Relaxed structures: SrAu6Ga4

One point defect at a time was put into SrAu6Ga4: Ga vacancy (8-fold site); Au vacancy (4-fold site). The perfect cell has 33 atoms. Its lattice was held, and the atoms relaxed.

A neutral Ga vacancy (8-fold site) in SrAu6Ga4 (P-6m2), 33-atom cell, relaxed in r2SCAN:
32
Lattice="7.4156 0 4.3625 -3.7078 6.4221 4.3625 -3.7078 -6.4221 4.3625" pbc="T T T"
Sr 0.009 0.028 0.123
Au -1.404 -3.491 4.293
Au -2.157 3.05 4.284
Sr 0.108 -0.062 4.362
Au -3.72 0.343 4.441
Au 2.321 2.961 4.432
Au 3.748 0.397 4.464
Au -2.203 -1.235 6.441
Ga -1.376 -5.042 6.535
Au 2.221 -1.48 6.529
Au -5.356 -1.189 6.544
Ga -2.175 1.355 6.451
Au 0.158 2.509 6.499
Ga -3.532 3.827 6.479
Au 2.964 -4.31 6.577
Au -3.74 -3.897 6.646
Ga -0.029 -2.71 6.553
Au 5.322 -1.391 6.588
Ga 2.335 1.145 6.609
Ga 5.155 1.206 6.636
Ga 3.354 4.138 6.585
Au -1.315 5.238 6.558
Au -3.742 0.471 8.537
Sr -0.02 -0.022 8.602
Au -2.177 2.978 8.623
Ga 3.729 -2.3 8.686
Au 2.392 2.901 8.725
Ga 0.168 4.184 8.725
Ga -3.559 -2.079 8.764
Au 1.429 -3.417 8.913
Au -2.201 -0.412 10.873
Ga 1.802 1.448 10.865

A neutral Ga vacancy (8-fold site) in SrAu6Ga4 (P-6m2), 33-atom cell, relaxed in PBEsol:
32
Lattice="7.3733 0 4.3131 -3.6867 6.3855 4.3131 -3.6867 -6.3855 4.3131" pbc="T T T"
Sr 0 0 0.12
Au -2.131 3.037 4.236
Au -1.401 -3.41 4.291
Sr 0.104 -0.06 4.313
Au 2.253 2.918 4.336
Au -3.695 0.327 4.39
Au 3.744 0.404 4.399
Ga -1.341 -5.07 6.445
Au 2.257 -1.434 6.418
Au -2.177 -1.265 6.375
Ga -2.156 1.321 6.367
Au 0.139 2.532 6.422
Ga -3.546 3.803 6.422
Au 2.927 -4.269 6.547
Ga 0.034 -2.689 6.495
Au 5.25 -1.386 6.518
Au -5.275 -1.212 6.47
Ga 2.307 1.17 6.517
Ga 3.339 4.109 6.487
Au -1.316 5.148 6.521
Au -3.68 -3.867 6.565
Ga 5.152 1.206 6.572
Au -3.758 0.518 8.412
Sr 0 0 8.506
Au -2.165 2.941 8.54
Ga 3.659 -2.311 8.575
Au 2.405 2.869 8.626
Ga 0.189 4.148 8.626
Ga -3.543 -2.014 8.677
Au 1.359 -3.39 8.84
Au -2.213 -0.4 10.705
Ga 1.797 1.439 10.766

A neutral Au vacancy (4-fold site) in SrAu6Ga4 (P-6m2), 33-atom cell, relaxed in r2SCAN:
32
Lattice="7.4156 0 4.3625 -3.7078 6.4221 4.3625 -3.7078 -6.4221 4.3625" pbc="T T T"
Sr -0.077 -0.014 0.144
Au -1.497 -3.406 4.344
Au 3.779 0.495 4.266
Au -2.374 3.087 4.316
Ga 3.675 -2.122 4.362
Sr -0.041 0.024 4.362
Au 2.202 2.999 4.381
Au 1.461 -3.52 4.459
Ga 1.637 -5.227 6.544
Ga -1.588 -4.984 6.532
Au 2.117 -1.401 6.472
Au -2.383 -1.129 6.509
Ga 2.308 1.22 6.502
Ga -2.233 1.45 6.532
Au 0.115 2.6 6.47
Au 1.838 5.026 6.467
Au 3.982 -4.105 6.62
Au -3.921 -3.794 6.578
Ga -0.186 -2.555 6.555
Au 5.222 -1.4 6.617
Ga -5.262 0.394 6.584
Ga 5.043 1.209 6.556
Ga -3.61 3.813 6.585
Au -1.436 5.29 6.615
Sr -0.026 0.074 8.581
Au 1.383 -3.382 8.722
Ga -3.79 -2.071 8.699
Au -3.796 0.493 8.728
Au 2.179 3.023 8.725
Ga 3.607 -2.104 8.75
Au 3.555 0.513 8.772
Ga 0.735 -2.062 10.866

A neutral Au vacancy (4-fold site) in SrAu6Ga4 (P-6m2), 33-atom cell, relaxed in PBEsol:
32
Lattice="7.3733 0 4.3131 -3.6867 6.3855 4.3131 -3.6867 -6.3855 4.3131" pbc="T T T"
Sr -0.06 0.011 0.118
Au -1.492 -3.411 4.268
Sr -0.022 0.012 4.313
Au 3.705 0.461 4.255
Au -2.301 3.039 4.283
Au 1.453 -3.439 4.371
Au 2.208 2.998 4.359
Au 2.155 -1.355 6.43
Au -2.335 -1.191 6.428
Au 0.058 2.581 6.4
Au 1.704 5.014 6.44
Ga 1.583 -5.171 6.47
Ga -1.54 -5.007 6.473
Au 3.883 -3.983 6.499
Au -3.822 -3.768 6.512
Ga -0.121 -2.548 6.467
Au 5.167 -1.341 6.539
Ga -5.233 0.574 6.499
Ga 5.07 1.244 6.476
Ga 2.262 1.253 6.452
Ga -2.229 1.373 6.463
Ga -3.641 3.8 6.488
Au -1.436 5.196 6.509
Sr -0.04 0.047 8.508
Au 1.374 -3.411 8.616
Ga -3.747 -2.036 8.575
Au -3.732 0.515 8.637
Au 2.23 2.97 8.626
Ga 0.016 4.248 8.626
Ga 3.576 -2.122 8.678
Au 3.591 0.473 8.656
Ga 0.573 -2.141 10.753
